Relaxed structures: Cd4Se2STe

The amount of P in Cd4Se2STe was varied, by putting it in place of one Se atom in cells of 32 and 16 atoms. In each cell the atoms and the lattice relaxed.

Cd4Se2STe (Pmm2), relaxed in r2SCAN (VASP):
{"group": "Pmm2", "cell": {"a": 4.372, "b": 8.761, "c": 6.145}, "sites": [["Cd", "1c", 0.5, 0, 0.5256], ["Cd", "1d", 0.5, 0.5, 0.4661], ["Cd", "2g", 0, 0.231, 0.003], ["S", "1a", 0, 0, 0.749], ["Se", "2h", 0.5, 0.2367, 0.2509], ["Te", "1b", 0, 0.5, 0.7516]]}

Cd4Se2STe (Pmm2), relaxed in PBE+D4 (CP2K):
{"group": "Pmm2", "cell": {"a": 4.368, "b": 8.749, "c": 6.133}, "sites": [["Cd", "1c", 0.5, 0, 0.5266], ["Cd", "1d", 0.5, 0.5, 0.4665], ["Cd", "2g", 0, 0.2312, 0.0024], ["S", "1a", 0, 0, 0.7486], ["Se", "2h", 0.5, 0.2365, 0.2509], ["Te", "1b", 0, 0.5, 0.7517]]}

P substituting for Se in Cd4Se2STe (Pmm2), 12.5% P, relaxed in r2SCAN (VASP):
32
Lattice="-8.6582 -0.0041 -6.1609 8.6582 -0.0041 -6.1609 0 -8.7411 6.155" pbc="T T T"
Te -0.022 -4.408 -7.672
S 0.01 -0.008 -7.705
S 4.319 -0.008 -7.705
Cd 0.012 -2.031 -6.159
Cd 4.318 -2.031 -6.159
Cd 0.123 -6.759 -6.062
Cd -4.347 -2.011 -6.139
Se -2.156 -6.674 -4.634
P 2.165 -6.666 -4.615
Se -6.494 -2.071 -4.579
Se -2.164 -2.073 -4.611
Se 2.165 -2.084 -4.596
Se 6.493 -2.073 -4.611
Cd 2.165 -4.484 -3.426
Cd -6.494 -4.375 -3.277
Cd -2.143 -4.384 -3.311
Cd 6.472 -4.384 -3.311
Cd 2.165 -8.605 -3.014
Cd -2.158 -8.732 -2.927
Cd 2.165 -0.004 -2.914
S -4.323 -8.736 -1.543
Te -4.307 -4.404 -1.511
Te 0.035 -4.358 -1.536
Te 4.294 -4.358 -1.536
Cd 0.001 -6.724 -0.005
Cd 4.329 -6.724 -0.005
Cd 0.018 -2.007 0.022
Cd -4.452 -6.755 0.099
Se -2.173 -6.67 1.527
Se 2.165 -6.669 1.55
Cd -2.171 -8.728 3.234
S -0.006 -8.732 4.618

P substituting for Se in Cd4Se2STe (Pmm2), 12.5% P, relaxed in PBE (GPAW):
32
Lattice="-8.717 -0.0046 -6.203 8.717 -0.0046 -6.203 0 -8.7929 6.1965" pbc="T T T"
S 0.008 -0.005 -7.758
S 4.35 -0.005 -7.758
Te -0.019 -4.431 -7.725
Cd -4.375 -2.027 -6.186
Cd 0.011 -2.042 -6.204
Cd 4.347 -2.042 -6.204
Cd 0.126 -6.794 -6.107
Se -2.168 -6.707 -4.665
P 2.179 -6.706 -4.65
Se -6.538 -2.09 -4.617
Se -2.178 -2.091 -4.644
Se 2.179 -2.108 -4.63
Se 6.537 -2.091 -4.644
Cd 2.179 -4.521 -3.437
Cd -6.538 -4.401 -3.289
Cd -2.16 -4.41 -3.317
Cd 6.518 -4.41 -3.317
Cd -2.176 -8.785 -2.951
Cd 2.179 -8.658 -3.042
Cd 2.179 -0.007 -2.941
S -4.355 -8.787 -1.553
Te -4.34 -4.427 -1.522
Te 0.036 -4.386 -1.548
Te 4.323 -4.386 -1.548
Cd -0.002 -6.762 -0.006
Cd 4.36 -6.762 -0.006
Cd 0.016 -2.023 0.017
Cd -4.485 -6.79 0.096
Se -2.19 -6.702 1.538
Se 2.179 -6.705 1.558
Cd -2.182 -8.78 3.252
S -0.003 -8.783 4.65

P substituting for Se in Cd4Se2STe (Pmm2), 12.5% P, relaxed in PBE+D4 (CP2K):
32
Lattice="-8.6442 -0.0044 -6.1521 8.6442 -0.0044 -6.1521 0 -8.7272 6.1458" pbc="T T T"
Te -0.024 -4.406 -7.657
S 0.011 -0.008 -7.698
S 4.311 -0.008 -7.698
Cd 0.012 -2.03 -6.157
Cd 4.31 -2.03 -6.157
Cd 0.122 -6.751 -6.057
Cd -4.341 -2.012 -6.132
Se -2.152 -6.664 -4.629
P 2.161 -6.659 -4.609
Se -6.483 -2.065 -4.566
Se -2.159 -2.067 -4.605
Se 2.161 -2.08 -4.59
Se 6.481 -2.067 -4.605
Cd 2.161 -4.477 -3.422
Cd -6.483 -4.368 -3.265
Cd -2.14 -4.376 -3.303
Cd 6.462 -4.376 -3.303
Cd 2.161 -8.59 -3.003
Cd -2.156 -8.717 -2.918
Cd 2.161 -0.004 -2.907
S -4.317 -8.723 -1.543
Te -4.298 -4.401 -1.505
Te 0.039 -4.351 -1.535
Te 4.283 -4.351 -1.535
Cd 0 -6.711 -0.01
Cd 4.322 -6.711 -0.01
Cd 0.019 -2.007 0.02
Cd -4.444 -6.747 0.095
Se -2.17 -6.66 1.523
Se 2.161 -6.659 1.548
Cd -2.166 -8.713 3.234
S -0.005 -8.719 4.609

P substituting for Se in Cd4Se2STe (Pmm2), 25% P, relaxed in r2SCAN (VASP):
16
Lattice="-4.285 -0.0095 -6.2242 4.285 -0.0095 -6.2242 0 -8.669 -0.0133" pbc="T T T"
Cd 2.143 -8.545 -9.258
Cd -2.143 -8.657 -9.184
S 0.013 -8.673 -7.795
Te 0.032 -4.355 -7.764
Cd -4.171 -6.7 -6.158
Cd -0.114 -6.7 -6.158
Cd -4.27 -2.001 -6.207
Cd -0.015 -2.001 -6.207
P -2.143 -6.625 -4.682
Se 2.143 -6.617 -4.697
Se 2.143 -2.054 -4.65
Se -2.143 -2.068 -4.621
Cd -2.143 -4.463 -3.446
Cd 2.143 -4.355 -3.335
S -0.013 -8.663 -1.571
Te -0.032 -4.346 -1.539

P substituting for Se in Cd4Se2STe (Pmm2), 25% P, relaxed in PBE (GPAW):
16
Lattice="-4.3161 -0.0121 -6.2597 4.3161 -0.0121 -6.2597 0 -8.7239 -0.017" pbc="T T T"
Cd 2.158 -8.606 -9.317
Cd -2.158 -8.716 -9.244
S 0.012 -8.728 -7.842
Te 0.034 -4.385 -7.81
Cd -4.2 -6.741 -6.196
Cd -0.116 -6.741 -6.196
Cd -4.302 -2.018 -6.249
Cd -0.014 -2.018 -6.249
P -2.158 -6.667 -4.713
Se 2.158 -6.654 -4.726
Se -2.158 -2.09 -4.654
Se 2.158 -2.074 -4.68
Cd -2.158 -4.499 -3.457
Cd 2.158 -4.384 -3.341
S -0.012 -8.715 -1.582
Te -0.034 -4.373 -1.551

P substituting for Se in Cd4Se2STe (Pmm2), 25% P, relaxed in PBE+D4 (CP2K):
16
Lattice="-4.278 -0.011 -6.2177 4.278 -0.011 -6.2177 0 -8.6498 -0.0155" pbc="T T T"
Cd -2.139 -8.64 -9.17
Cd 2.139 -8.525 -9.245
S 0.015 -8.655 -7.791
Te 0.037 -4.35 -7.756
Cd -4.168 -6.686 -6.156
Cd -0.11 -6.686 -6.156
Cd -4.262 -2.002 -6.205
Cd -0.016 -2.002 -6.205
P -2.139 -6.613 -4.683
Se 2.139 -6.604 -4.694
Se -2.139 -2.058 -4.614
Se 2.139 -2.048 -4.645
Cd -2.139 -4.453 -3.444
Cd 2.139 -4.345 -3.324
S -0.015 -8.644 -1.574
Te -0.037 -4.339 -1.539
